Relaxed structures: YGa2AlN4

In YGa2AlN4, a fraction x of the Al atoms was replaced by Sc. Every composition used one cell of 16 atoms with 2 of these sites, and the atoms and the lattice relaxed.

YGa2AlN4 (P3m1), relaxed in PBEsol (VASP):
{"group": "P3m1", "cell": {"a": 3.283, "c": 10.81}, "sites": [["Al", "1b", "1/3", "2/3", 0.2324], ["Ga", "1b", "1/3", "2/3", 0.7665], ["Ga", "1c", "2/3", "1/3", 0.0021], ["N", "1b", "1/3", "2/3", 0.0567], ["N", "1b", "1/3", "2/3", 0.5877], ["N", "1c", "2/3", "1/3", 0.2846], ["N", "1c", "2/3", "1/3", 0.8205], ["Y", "1c", "2/3", "1/3", 0.4995]]}

YGa2ScN4 (P3m1), relaxed in PBEsol (VASP):
{"group": "P3m1", "cell": {"a": 3.389, "c": 10.964}, "sites": [["Ga", "1a", 0, 0, 0.2353], ["Ga", "1c", "2/3", "1/3", 0.0075], ["N", "1a", 0, 0, 0.4112], ["N", "1a", 0, 0, 0.9566], ["N", "1c", "2/3", "1/3", 0.1861], ["N", "1c", "2/3", "1/3", 0.6995], ["Sc", "1a", 0, 0, 0.7638], ["Y", "1c", "2/3", "1/3", 0.4899]]}
